Crystal record: K6FeO4 (P63mc)

The starting structure is that of K6MgO4 (P63mc), with Mg replaced by Fe.

Method
VASP relaxed the atoms and the lattice in PBE+U, with PBE PAW potentials (O, K_sv, Fe_pv), a 520 eV cutoff, Gaussian smearing of 0.05 eV, U = 5.3 eV on Fe d and 3×3×4 k-points along the computed cell's own vectors. r2SCAN was run once at that geometry, with no U, from the same starting spins. The spins are collinear and spin–orbit coupling is left out, so no moment has an orbital part. An atom's moment is the part within a sphere round it, so the atoms' moments needn't add up to the cell's. In a test, such moments on V to Ni lay typically 0.2 to 0.4 μB from measured ordered moments. In a test, a search of spin orders like the one below ended with antiparallel spins for three in four known antiferromagnets, and with parallel ones for seven in eight ferromagnets.

Computing times, on virtual CPUs of a shared Intel Xeon server
Method | k-points | Work | Runs | Total CPU time
PBE+U (VASP) | 3×3×4 | 1 cell of 22 atoms, relaxed | 9 | 4.1 h
r2SCAN (VASP) | 3×3×4 | 1 cell of 22 atoms, fixed geometry | 1 | 61 min
A total includes any relaxation, mostly from another method's geometry, and further runs for band edges, spin states, other properties or references, whose cells and meshes can differ.

A machine-learned potential finds that the relaxed structure, once disturbed, distorts and gains about 14 meV per atom or more. In a metal, r2SCAN tends to overstate moments. The PBE+U formation energy is against the pure elements, each relaxed by the same method but with no U on Fe. It includes the fitted corrections of Wang et al. (2021) that the Materials Project uses: −0.687 eV for each O and −2.256 eV for each Fe. In a test on known compounds, such values lay typically 0.05 eV per atom from measured enthalpies, and over 0.18 in one case of ten. It doesn't show whether the crystal is stable against other compounds.

Structure
The crystal is hexagonal, P63mc (No. 186), with a = 9.131 Å, c = 6.546 Å. These and the sites are of the conventional cell, and the computed one has 22 atoms.

Element | Site | Position | Spin moment in PBE+U (μB) | Spin moment in r2SCAN (μB)
O | 2b | 1/3, 2/3, 0.0265 | 0.14 | 0.18
O | 6c | 0.4369, 0.2185, 0.1236 | 0.14 | 0.19
K | 6c | 0.0797, 0.5399, 0.3242 | 0.00 | 0.00
K | 6c | 0.2810, 0.1405, 0.4825 | −0.01 | −0.01
Fe | 2b | 2/3, 1/3, 0.2286 | 4.13 | 3.90

Results
Property | Method and value
Net spin moment of the 22-atom cell | PBE+U gives 9.50 μB, r2SCAN gives 9.50 μB
Formation energy | PBE+U gives −1.352 eV/atom
Volume | PBE+U gives 21.49 Å³ per atom

In PBE+U the state given has parallel spins, and no gap or one of under 0.1 eV. Its spins started with sizes of 5 μB on Fe. The crystal was first relaxed from a start with parallel spins, and one other pattern of signs was then tried at that geometry. The first state is the one given. The other had antiparallel spins that cancel, and lay 10 meV per atom of Fe above it. An order that wasn't tried may lie lower. The relaxation kept the symmetry of the atoms and their starting spins. Any distortions of under 0.02 Å were then averaged out.